Relaxed structures: MnCoNi

Biaxial strain was applied to MnCoNi in the (0001) plane. Positive strain is tensile. The atoms and the rest of the lattice relaxed, so that the only stress is the imposed one.

MnCoNi (P3m1), -3% biaxial strain in the (0001) plane, spin-polarized, relaxed in PBEsol (VASP):
{"group": "P3m1", "cell": {"a": 2.357, "c": 6.062}, "sites": [["Co", "1c", "2/3", "1/3", 0.6594], ["Mn", "1a", 0, 0, 0.3397], ["Ni", "1b", "1/3", "2/3", 0.0009]]}

MnCoNi (P3m1), -1.5% biaxial strain in the (0001) plane, spin-polarized, relaxed in PBEsol (VASP):
{"group": "P3m1", "cell": {"a": 2.394, "c": 6.018}, "sites": [["Co", "1c", "2/3", "1/3", 0.659], ["Mn", "1a", 0, 0, 0.3398], ["Ni", "1b", "1/3", "2/3", 0.0012]]}

MnCoNi (P3m1), +1.5% biaxial strain in the (0001) plane, spin-polarized, relaxed in PBEsol (VASP):
{"group": "P3m1", "cell": {"a": 2.467, "c": 5.937}, "sites": [["Co", "1c", "2/3", "1/3", 0.6589], ["Mn", "1a", 0, 0, 0.3392], ["Ni", "1b", "1/3", "2/3", 0.0019]]}

MnCoNi (P3m1), +3% biaxial strain in the (0001) plane, spin-polarized, relaxed in PBEsol (VASP):
{"group": "P3m1", "cell": {"a": 2.503, "c": 5.893}, "sites": [["Co", "1c", "2/3", "1/3", 0.6588], ["Mn", "1a", 0, 0, 0.3389], ["Ni", "1b", "1/3", "2/3", 0.0023]]}

MnCoNi (P3m1), +3% biaxial strain in the (0001) plane, other dimensions held, spin-polarized, relaxed in PBEsol (VASP):
{"group": "P3m1", "cell": {"a": 2.503, "c": 5.979}, "sites": [["Co", "1c", "2/3", "1/3", 0.6583], ["Mn", "1a", 0, 0, 0.3391], ["Ni", "1b", "1/3", "2/3", 0.0026]]}
